Relaxed structures: Y4Hf3ZrSb4

In Y4Hf3ZrSb4, every Sb atom was replaced by P, As, Pb or Bi. Each began in the structure of Y4Hf3ZrSb4, and the atoms and the lattice relaxed within its symmetry.

Y4Hf3ZrSb4 (C2/m), relaxed in HISS:
{"group": "C2/m", "cell": {"a": 6.025, "b": 16.495, "c": 6.026, "beta": 90.27}, "sites": [["Hf", "2b", 0, 0.5, 0], ["Hf", "2c", 0, 0, 0.5], ["Hf", "2d", 0, 0.5, 0.5], ["Sb", "8j", 0.249, 0.3692, 0.2508], ["Y", "8j", 0.2494, 0.1763, 0.2497], ["Zr", "2a", 0, 0, 0]]}

Y4Hf3ZrP4 (C2/m), relaxed in PBEsol:
{"group": "C2/m", "cell": {"a": 5.598, "b": 15.293, "c": 5.597, "beta": 90.47}, "sites": [["Hf", "2b", 0, 0.5, 0], ["Hf", "2c", 0, 0, 0.5], ["Hf", "2d", 0, 0.5, 0.5], ["P", "8j", 0.2481, 0.3712, 0.2518], ["Y", "8j", 0.2489, 0.1784, 0.2491], ["Zr", "2a", 0, 0, 0]]}

Y4Hf3ZrP4 (C2/m), relaxed in HSE06:
{"group": "C2/m", "cell": {"a": 5.663, "b": 15.45, "c": 5.663, "beta": 90.3}, "sites": [["Hf", "2b", 0, 0.5, 0], ["Hf", "2c", 0, 0, 0.5], ["Hf", "2d", 0, 0.5, 0.5], ["P", "8j", 0.2483, 0.3724, 0.2517], ["Y", "8j", 0.2492, 0.1783, 0.2494], ["Zr", "2a", 0, 0, 0]]}

Y4Hf3ZrP4 (C2/m), relaxed in HISS:
{"group": "C2/m", "cell": {"a": 5.67, "b": 15.42, "c": 5.671, "beta": 90.25}, "sites": [["Hf", "2b", 0, 0.5, 0], ["Hf", "2c", 0, 0, 0.5], ["Hf", "2d", 0, 0.5, 0.5], ["P", "8j", 0.2482, 0.3733, 0.2517], ["Y", "8j", 0.2495, 0.1781, 0.2497], ["Zr", "2a", 0, 0, 0]]}

Y4Hf3ZrAs4 (C2/m), relaxed in PBEsol:
{"group": "C2/m", "cell": {"a": 5.692, "b": 15.691, "c": 5.691, "beta": 90.35}, "sites": [["As", "8j", 0.2485, 0.3693, 0.2515], ["Hf", "2b", 0, 0.5, 0], ["Hf", "2c", 0, 0, 0.5], ["Hf", "2d", 0, 0.5, 0.5], ["Y", "8j", 0.249, 0.178, 0.2491], ["Zr", "2a", 0, 0, 0]]}

Y4Hf3ZrAs4 (C2/m), relaxed in HSE06:
{"group": "C2/m", "cell": {"a": 5.766, "b": 15.849, "c": 5.764, "beta": 90.22}, "sites": [["As", "8j", 0.2487, 0.3705, 0.2513], ["Hf", "2b", 0, 0.5, 0], ["Hf", "2c", 0, 0, 0.5], ["Hf", "2d", 0, 0.5, 0.5], ["Y", "8j", 0.2493, 0.1778, 0.2494], ["Zr", "2a", 0, 0, 0]]}

Y4Hf3ZrAs4 (C2/m), relaxed in HISS:
{"group": "C2/m", "cell": {"a": 5.765, "b": 15.823, "c": 5.765, "beta": 90.23}, "sites": [["As", "8j", 0.2486, 0.129, 0.7513], ["Hf", "2a", 0, 0, 0], ["Hf", "2b", 0, 0.5, 0], ["Hf", "2c", 0, 0, 0.5], ["Y", "8j", 0.2494, 0.3223, 0.7497], ["Zr", "2d", 0, 0.5, 0.5]]}

Y4Hf3ZrPb4 (C2/m), relaxed in PBEsol:
{"group": "C2/m", "cell": {"a": 6.08, "b": 16.561, "c": 6.081, "beta": 90.2}, "sites": [["Hf", "2b", 0, 0.5, 0], ["Hf", "2c", 0, 0, 0.5], ["Hf", "2d", 0, 0.5, 0.5], ["Pb", "8j", 0.2492, 0.3655, 0.2507], ["Y", "8j", 0.2492, 0.1729, 0.2496], ["Zr", "2a", 0, 0, 0]]}

Y4Hf3ZrPb4 (C2/m), relaxed in HSE06:
{"group": "C2/m", "cell": {"a": 6.218, "b": 16.514, "c": 6.218, "beta": 90.28}, "sites": [["Hf", "2a", 0, 0, 0], ["Hf", "2b", 0, 0.5, 0], ["Hf", "2c", 0, 0, 0.5], ["Pb", "8j", 0.2496, 0.1338, 0.7499], ["Y", "8j", 0.2498, 0.3288, 0.7505], ["Zr", "2d", 0, 0.5, 0.5]]}

Y4Hf3ZrPb4 (C2/m), relaxed in HISS:
{"group": "C2/m", "cell": {"a": 6.259, "b": 16.306, "c": 6.259, "beta": 90.4}, "sites": [["Hf", "2b", 0, 0.5, 0], ["Hf", "2c", 0, 0, 0.5], ["Hf", "2d", 0, 0.5, 0.5], ["Pb", "8j", 0.2495, 0.367, 0.25], ["Y", "8j", 0.25, 0.3286, 0.7491], ["Zr", "2a", 0, 0, 0]]}

Y4Hf3ZrBi4 (C2/m), relaxed in PBEsol:
{"group": "C2/m", "cell": {"a": 6.034, "b": 16.73, "c": 6.033, "beta": 90.16}, "sites": [["Bi", "8j", 0.2493, 0.3666, 0.2508], ["Hf", "2b", 0, 0.5, 0], ["Hf", "2c", 0, 0, 0.5], ["Hf", "2d", 0, 0.5, 0.5], ["Y", "8j", 0.2494, 0.1761, 0.2494], ["Zr", "2a", 0, 0, 0]]}

Y4Hf3ZrBi4 (C2/m), relaxed in HSE06:
{"group": "C2/m", "cell": {"a": 6.096, "b": 16.895, "c": 6.096, "beta": 90.17}, "sites": [["Bi", "8j", 0.2494, 0.3672, 0.2504], ["Hf", "2b", 0, 0.5, 0], ["Hf", "2c", 0, 0, 0.5], ["Hf", "2d", 0, 0.5, 0.5], ["Y", "8j", 0.2495, 0.176, 0.2498], ["Zr", "2a", 0, 0, 0]]}

Y4Hf3ZrBi4 (C2/m), relaxed in HISS:
{"group": "C2/m", "cell": {"a": 6.095, "b": 16.863, "c": 6.096, "beta": 90.24}, "sites": [["Bi", "8j", 0.2493, 0.1325, 0.7505], ["Hf", "2a", 0, 0, 0], ["Hf", "2b", 0, 0.5, 0], ["Hf", "2c", 0, 0, 0.5], ["Y", "8j", 0.2496, 0.3242, 0.7499], ["Zr", "2d", 0, 0.5, 0.5]]}

Y4Hf3ZrPb4 (C2/m), held on the lattice of Y4Hf3ZrSb4, relaxed in r2SCAN:
{"group": "C2/m", "cell": {"a": 6.032, "b": 16.564, "c": 6.032, "beta": 90.32}, "sites": [["Hf", "2b", 0, 0.5, 0], ["Hf", "2c", 0, 0, 0.5], ["Hf", "2d", 0, 0.5, 0.5], ["Pb", "8j", 0.2488, 0.3651, 0.2511], ["Y", "8j", 0.2491, 0.1734, 0.2493], ["Zr", "2a", 0, 0, 0]]}

Y4Hf3ZrPb4 (C2/m), held on the lattice of Y4Hf3ZrSb4, relaxed in PBEsol:
{"group": "C2/m", "cell": {"a": 5.951, "b": 16.397, "c": 5.95, "beta": 90.26}, "sites": [["Hf", "2b", 0, 0.5, 0], ["Hf", "2c", 0, 0, 0.5], ["Hf", "2d", 0, 0.5, 0.5], ["Pb", "8j", 0.2494, 0.3651, 0.2504], ["Y", "8j", 0.2494, 0.175, 0.2499], ["Zr", "2a", 0, 0, 0]]}

Y4Hf3ZrPb4 (C2/m), held on the lattice of Y4Hf3ZrSb4, relaxed in HSE06:
{"group": "C2/m", "cell": {"a": 6.024, "b": 16.533, "c": 6.025, "beta": 90.22}, "sites": [["Hf", "2a", 0, 0, 0], ["Hf", "2b", 0, 0.5, 0], ["Hf", "2c", 0, 0, 0.5], ["Pb", "8j", 0.2493, 0.1347, 0.7503], ["Y", "8j", 0.2494, 0.3265, 0.75], ["Zr", "2d", 0, 0.5, 0.5]]}

Y4Hf3ZrPb4 (C2/m), held on the lattice of Y4Hf3ZrSb4, relaxed in HISS:
{"group": "C2/m", "cell": {"a": 6.025, "b": 16.497, "c": 6.025, "beta": 90.27}, "sites": [["Hf", "2b", 0, 0.5, 0], ["Hf", "2c", 0, 0, 0.5], ["Hf", "2d", 0, 0.5, 0.5], ["Pb", "8j", 0.2494, 0.3659, 0.2501], ["Y", "8j", 0.2497, 0.1735, 0.2504], ["Zr", "2a", 0, 0, 0]]}
